Crystal record: Al3B5N6P2 (P3m1)

The starting structure is that of BN (P6_3/mmc), with 3/8 of the B replaced by Al and 1/4 of the N replaced by P in one ordered arrangement.

We optimised the atoms and lattice with plane-wave r2SCAN+rVV10 in our DFT code, keeping the symmetry. We then ran the hybrid HSE06@PBE (GPAW) on the result. For comparison we relaxed it with rVV10 (our DFT code).

Computing times, on virtual CPUs of a shared Intel Xeon (Granite Rapids) server
Method | k-points | One run
r2SCAN+rVV10 (our DFT code) | 10×10×1 | 85 s on 1 CPU
r2SCAN+rVV10 (VASP) | 10×10×1 | not given
rVV10 (our DFT code) | 10×10×1 | 88 s on 1 CPU
r2SCAN+rVV10+SOC (our DFT code) | 10×10×1 | 4.4 min on 1 CPU
HSE06@PBE (GPAW) | 6×6×1 | not given
HSE06 (our DFT code) | 6×6×1 | 2.7 min on 1 CPU
One run is the wall time to compute the 16-atom cell from scratch, at fixed geometry with those k-points, plus any analysis of its bands, orbitals and charges, which differs between methods.

A machine-learned potential finds that this structure, once disturbed, distorts and gains at least 448 meV per atom. The formation energy's elemental references include orthorhombic P.

The crystal is trigonal (P3m1). Its primitive cell in POSCAR format:
Al3B5N6P2
1.0
2.9498 0 0
-1.4749 2.5546 0
0 0 27.8892
B N Al P
5 6 3 2
Direct
0.3333 0.6667 0.1919
0.3333 0.6667 0.0531
0.3333 0.6667 0.4365
0.3333 0.6667 0.9364
0.3333 0.6667 0.8172
0 0 0.3115
0.6667 0.3333 0.4365
0 0 0.5611
0.6667 0.3333 0.6924
0 0 0.8172
0.6667 0.3333 0.9363
0.3333 0.6667 0.3111
0.3333 0.6667 0.6924
0.3333 0.6667 0.5612
0 0 0.0605
0.6667 0.3333 0.1849

Property | r2SCAN+rVV10 | HSE06@PBE | rVV10
Band gap (eV) | 0.36 | 0.56 | 0.27
Formation energy (eV/atom) | −0.297 | n/a | −0.276
Volume per atom (Å³) | 13.14 | n/a | 13.51
Harmonic-mean electron mass (m_e) | 0.069 | n/a | n/a
Harmonic-mean hole mass (m_e) | 0.12 | n/a | n/a

In r2SCAN+rVV10 the valence edge is mainly P p; the conduction edge is mainly B p. In VASP, r2SCAN+rVV10 gives a formation energy of −0.341 eV/atom.